TiTa2W3 (Amm2)

The starting structure is that of Ta (Im-3m), with 1/2 of the Ta replaced by W and 1/6 of the Ta replaced by Ti in one ordered arrangement.

Our DFT code relaxed the cell in r2SCAN, with our DFT code's soft PAW datasets, plane waves to 500 eV, Gaussian smearing of 0.1 eV. A copy was also relaxed with PBEsol (our DFT code).

Computing times, on virtual CPUs of a shared AMD EPYC server
Method | k-points | One run
r2SCAN (our DFT code) | 11×8×8 | 1.7 min on 1 CPU
PBEsol (our DFT code) | 11×8×8 | 56 s on 1 CPU
TPSS (VASP) | 11×8×8 | not given
TM (VASP) | 11×8×8 | not given
HSE06 (our DFT code) | 9×7×7 | 89 s on 6 CPUs
PBEsol+DMFT (w2dynamics) | 10×8×8 | not given
One run is the wall time to compute the 6-atom cell from scratch, at fixed geometry with those k-points, plus any analysis of its bands, orbitals and charges, which differs between methods. DMFT's k-points and times are for primitive cells, which can have fewer atoms, and one run covers its bands and all the iterations of its loop.

The plasma energy is the unscreened one, from the bands' slopes on the Fermi surface, which was sampled on a fine grid of its own, and not on the k-mesh. It is not the plasmon's energy, which is shifted by transitions between bands. Among metals that have been measured, Drude fits to optical data mostly come within 10% of such values for simple and noble metals. They are up to about 40% lower for transition metals and their compounds, and lower still for strongly correlated ones. The mean over directions is a root mean square. Spin-orbit coupling can matter with Ta and W: in tests on metals with 5d elements, it lowered the plasma energy by 5% typically and 17% at most. The resistivity is only the part that phonons cause in a perfect, ordered crystal, by the Boltzmann equation with harmonic phonons and no thermal expansion. In tests, half of 74 compounds measured 1.1 to 2 times r2SCAN's value, or 1.2 to 2.1 times PBEsol's, in part from their defects. A quarter measured more, carbides often several times as much, and a few about a third less than was computed. Spin-orbit coupling is left out, and can matter with Ta or W: in tests with Ta, W, Re, Ir and Pt, leaving it out put the resistivity 4 to 36% low. The mean over directions is the inverse of the mean conductivity, and is near a polycrystal's value.

Formation energy (eV/atom): r2SCAN gives −0.038, PBEsol gives −0.050
Volume per atom (Å³): r2SCAN gives 16.58, PBEsol gives 16.27
Resistivity from phonons at 300 K (mean over directions), in μΩ cm: r2SCAN gives 15.6, PBEsol gives 13.6
Drude plasma energy (mean over directions), in eV: r2SCAN gives 6.19, PBEsol gives 6.40

It has no band gap in r2SCAN, and the states at the Fermi level are mainly Ta d, Ti d and W d. It has none in HSE06 either. Dynamical mean-field theory (PBEsol+DMFT in w2dynamics; U = 3.7 eV and J = 0.57 eV on Ti d) describes the paramagnet at 600 K. Such results depend on U and J. The paramagnet is a Fermi liquid. It has a mass enhancement of 1.1 and no large unscreened d moment.

At 0 K, r2SCAN finds no imaginary vibration in a supercell of 216 atoms.

The crystal is orthorhombic (Amm2). Its primitive cell in POSCAR format:
TiTa2W3
1.0
3.1956 0 0
0 2.2837 6.8163
0 -2.2837 6.8163
Ti Ta W
1 2 3
Direct
0 0.0051 0.0051
0.5 0.4991 0.4991
0.5 0.8308 0.8308
0 0.3312 0.3312
0.5 0.1695 0.1695
0 0.6643 0.6643